Relaxed structures: In3Al2N5

One point defect at a time was put into In3Al2N5: N vacancy (site 1 of 3); In-on-Al antisite. The perfect cell has 70 atoms. Its lattice was held, and the atoms relaxed.

In3Al2N5 (R-3m), relaxed in r2SCAN+SOC:
{"group": "R-3m", "cell": {"a": 3.119, "c": 38.684}, "sites": [["Al", "6c", 0, 0, 0.3988], ["In", "3a", 0, 0, 0], ["In", "6c", 0, 0, 0.2024], ["N", "3b", 0, 0, 0.5], ["N", "6c", 0, 0, 0.094], ["N", "6c", 0, 0, 0.2964]]}

A neutral N vacancy (site 1 of 3) in In3Al2N5 (R-3m), 70-atom cell, relaxed in r2SCAN:
{"group": "R3", "cell": {"a": 8.252, "c": 38.687}, "sites": [["Al", "3a", 0, 0, 0.1136], ["Al", "3a", 0, 0, 0.3156], ["Al", "9b", 0.0397, 0.2358, 0.9819], ["Al", "9b", 0.0476, 0.2376, 0.7798], ["Al", "9b", 0.1216, 0.7191, 0.3173], ["Al", "9b", 0.143, 0.7137, 0.1135], ["In", "3a", 0, 0, 0.5117], ["In", "3a", 0, 0, 0.7131], ["In", "3a", 0, 0, 0.9164], ["In", "9b", 0.0456, 0.228, 0.584], ["In", "9b", 0.0466, 0.2382, 0.1784], ["In", "9b", 0.0476, 0.2382, 0.3819], ["In", "9b", 0.143, 0.7138, 0.512], ["In", "9b", 0.1441, 0.7144, 0.7149], ["In", "9b", 0.1443, 0.7162, 0.916], ["N", "3a", 0, 0, 0.011], ["N", "3a", 0, 0, 0.2142], ["N", "3a", 0, 0, 0.4179], ["N", "3a", 0, 0, 0.808], ["N", "9b", 0.0438, 0.2378, 0.8818], ["N", "9b", 0.047, 0.2386, 0.0841], ["N", "9b", 0.0472, 0.2319, 0.6749], ["N", "9b", 0.0483, 0.2388, 0.4743], ["N", "9b", 0.0517, 0.2381, 0.2876], ["N", "9b", 0.1396, 0.7153, 0.2128], ["N", "9b", 0.14, 0.7097, 0.6209], ["N", "9b", 0.1433, 0.7137, 0.4173], ["N", "9b", 0.1438, 0.7151, 0.8075], ["N", "9b", 0.1474, 0.7178, 0.0116]]}

A neutral N vacancy (site 1 of 3) in In3Al2N5 (R-3m), 70-atom cell, relaxed in PBEsol:
{"group": "R3", "cell": {"a": 8.249, "c": 38.651}, "sites": [["Al", "3a", 0, 0, 0.1722], ["Al", "3a", 0, 0, 0.9701], ["Al", "9b", 0.0471, 0.8096, 0.8389], ["Al", "9b", 0.052, 0.7898, 0.6351], ["Al", "9b", 0.1377, 0.4303, 0.9704], ["Al", "9b", 0.1433, 0.429, 0.1725], ["In", "3a", 0, 0, 0.3693], ["In", "3a", 0, 0, 0.5725], ["In", "3a", 0, 0, 0.774], ["In", "9b", 0.047, 0.8096, 0.4404], ["In", "9b", 0.0479, 0.8108, 0.2375], ["In", "9b", 0.0494, 0.811, 0.0364], ["In", "9b", 0.1416, 0.4284, 0.774], ["In", "9b", 0.1428, 0.4284, 0.5705], ["In", "9b", 0.1506, 0.4382, 0.3684], ["N", "3a", 0, 0, 0.0716], ["N", "3a", 0, 0, 0.2749], ["N", "3a", 0, 0, 0.4777], ["N", "3a", 0, 0, 0.8677], ["N", "9b", 0.0439, 0.8069, 0.3315], ["N", "9b", 0.0471, 0.8098, 0.5349], ["N", "9b", 0.0484, 0.8103, 0.1449], ["N", "9b", 0.0486, 0.8065, 0.7394], ["N", "9b", 0.0519, 0.8145, 0.9409], ["N", "9b", 0.1391, 0.4289, 0.0706], ["N", "9b", 0.1418, 0.4282, 0.8681], ["N", "9b", 0.1428, 0.4278, 0.4781], ["N", "9b", 0.1464, 0.4282, 0.6648], ["N", "9b", 0.1488, 0.4354, 0.2776]]}

A neutral N vacancy (site 1 of 3) in In3Al2N5 (R-3m), 70-atom cell, relaxed in r2SCAN+SOC:
{"group": "R3", "cell": {"a": 8.251, "c": 38.684}, "sites": [["Al", "3a", 0, 0, 0.5415], ["Al", "3a", 0, 0, 0.7436], ["Al", "9b", 0.047, 0.8097, 0.4103], ["Al", "9b", 0.0524, 0.7882, 0.2065], ["Al", "9b", 0.1372, 0.4309, 0.5419], ["Al", "9b", 0.1433, 0.429, 0.744], ["In", "3a", 0, 0, 0.1441], ["In", "3a", 0, 0, 0.3455], ["In", "3a", 0, 0, 0.9407], ["In", "9b", 0.0471, 0.8097, 0.0118], ["In", "9b", 0.0478, 0.8108, 0.8089], ["In", "9b", 0.0495, 0.811, 0.6078], ["In", "9b", 0.1416, 0.4284, 0.3454], ["In", "9b", 0.1427, 0.4284, 0.1419], ["In", "9b", 0.151, 0.4388, 0.9398], ["N", "3a", 0, 0, 0.0491], ["N", "3a", 0, 0, 0.4392], ["N", "3a", 0, 0, 0.643], ["N", "3a", 0, 0, 0.8462], ["N", "9b", 0.043, 0.8067, 0.9029], ["N", "9b", 0.0471, 0.8099, 0.1065], ["N", "9b", 0.0485, 0.8105, 0.7163], ["N", "9b", 0.0486, 0.8062, 0.311], ["N", "9b", 0.0512, 0.8141, 0.5122], ["N", "9b", 0.1393, 0.4289, 0.642], ["N", "9b", 0.1418, 0.4281, 0.4397], ["N", "9b", 0.1428, 0.4278, 0.0495], ["N", "9b", 0.1469, 0.4285, 0.2362], ["N", "9b", 0.1486, 0.4347, 0.8489]]}

A neutral In-on-Al antisite in In3Al2N5 (R-3m), 70-atom cell, relaxed in r2SCAN:
{"group": "R3", "cell": {"a": 8.252, "c": 38.687}, "sites": [["Al", "3a", 0, 0, 0.2563], ["Al", "9b", 0.044, 0.2329, 0.125], ["Al", "9b", 0.0472, 0.2374, 0.9228], ["Al", "9b", 0.1425, 0.7145, 0.2561], ["Al", "9b", 0.1447, 0.7109, 0.4583], ["In", "3a", 0, 0, 0.0594], ["In", "3a", 0, 0, 0.4584], ["In", "3a", 0, 0, 0.6543], ["In", "3a", 0, 0, 0.8573], ["In", "9b", 0.0475, 0.2382, 0.3213], ["In", "9b", 0.0485, 0.2398, 0.5244], ["In", "9b", 0.0502, 0.2379, 0.7257], ["In", "9b", 0.1419, 0.7151, 0.059], ["In", "9b", 0.1431, 0.7143, 0.6545], ["In", "9b", 0.146, 0.7172, 0.8577], ["N", "3a", 0, 0, 0.1533], ["N", "3a", 0, 0, 0.3573], ["N", "3a", 0, 0, 0.5606], ["N", "3a", 0, 0, 0.7633], ["N", "3a", 0, 0, 0.9512], ["N", "9b", 0.0446, 0.2366, 0.8203], ["N", "9b", 0.0467, 0.2376, 0.2278], ["N", "9b", 0.0475, 0.2379, 0.6177], ["N", "9b", 0.0476, 0.2376, 0.0234], ["N", "9b", 0.0508, 0.2526, 0.4281], ["N", "9b", 0.1316, 0.7176, 0.1553], ["N", "9b", 0.1412, 0.7112, 0.7631], ["N", "9b", 0.1428, 0.7138, 0.9513], ["N", "9b", 0.1428, 0.7138, 0.3567], ["N", "9b", 0.1435, 0.7142, 0.5611]]}

A neutral In-on-Al antisite in In3Al2N5 (R-3m), 70-atom cell, relaxed in PBEsol:
{"group": "R3", "cell": {"a": 8.249, "c": 38.651}, "sites": [["Al", "3a", 0, 0, 0.8866], ["Al", "9b", 0.0442, 0.811, 0.3512], ["Al", "9b", 0.0477, 0.8092, 0.5535], ["Al", "9b", 0.1431, 0.4292, 0.8867], ["Al", "9b", 0.1442, 0.4334, 0.6845], ["In", "3a", 0, 0, 0.0834], ["In", "3a", 0, 0, 0.2855], ["In", "3a", 0, 0, 0.4886], ["In", "3a", 0, 0, 0.6845], ["In", "9b", 0.0477, 0.8097, 0.155], ["In", "9b", 0.0484, 0.8086, 0.7505], ["In", "9b", 0.0508, 0.8128, 0.9518], ["In", "9b", 0.1422, 0.427, 0.2852], ["In", "9b", 0.1426, 0.4285, 0.4882], ["In", "9b", 0.1458, 0.4288, 0.0839], ["N", "3a", 0, 0, 0.1918], ["N", "3a", 0, 0, 0.3795], ["N", "3a", 0, 0, 0.5821], ["N", "3a", 0, 0, 0.7855], ["N", "3a", 0, 0, 0.9896], ["N", "9b", 0.0443, 0.8077, 0.0464], ["N", "9b", 0.0471, 0.8094, 0.8584], ["N", "9b", 0.0473, 0.8095, 0.4528], ["N", "9b", 0.0476, 0.8101, 0.2483], ["N", "9b", 0.051, 0.7981, 0.6543], ["N", "9b", 0.1314, 0.4138, 0.3813], ["N", "9b", 0.1411, 0.4301, 0.9893], ["N", "9b", 0.1425, 0.4291, 0.5816], ["N", "9b", 0.1429, 0.4288, 0.1919], ["N", "9b", 0.1433, 0.429, 0.7861]]}

A neutral In-on-Al antisite in In3Al2N5 (R-3m), 70-atom cell, relaxed in r2SCAN+SOC:
{"group": "R3", "cell": {"a": 8.251, "c": 38.684}, "sites": [["Al", "3a", 0, 0, 0.1723], ["Al", "9b", 0.044, 0.8113, 0.6369], ["Al", "9b", 0.0477, 0.8091, 0.8392], ["Al", "9b", 0.1432, 0.4292, 0.1725], ["Al", "9b", 0.1444, 0.4338, 0.9702], ["In", "3a", 0, 0, 0.3692], ["In", "3a", 0, 0, 0.5713], ["In", "3a", 0, 0, 0.7742], ["In", "3a", 0, 0, 0.9702], ["In", "9b", 0.0477, 0.8098, 0.4407], ["In", "9b", 0.0484, 0.8087, 0.0362], ["In", "9b", 0.0507, 0.8128, 0.2375], ["In", "9b", 0.1421, 0.4269, 0.5709], ["In", "9b", 0.1426, 0.4285, 0.7739], ["In", "9b", 0.1458, 0.4287, 0.3696], ["N", "3a", 0, 0, 0.0713], ["N", "3a", 0, 0, 0.2753], ["N", "3a", 0, 0, 0.4774], ["N", "3a", 0, 0, 0.6652], ["N", "3a", 0, 0, 0.8679], ["N", "9b", 0.0443, 0.8078, 0.3321], ["N", "9b", 0.047, 0.8094, 0.144], ["N", "9b", 0.0472, 0.8094, 0.7385], ["N", "9b", 0.0476, 0.8102, 0.5341], ["N", "9b", 0.051, 0.7981, 0.94], ["N", "9b", 0.1314, 0.4138, 0.6671], ["N", "9b", 0.1412, 0.4301, 0.275], ["N", "9b", 0.1424, 0.429, 0.8674], ["N", "9b", 0.1429, 0.4289, 0.4775], ["N", "9b", 0.1434, 0.4291, 0.0718]]}
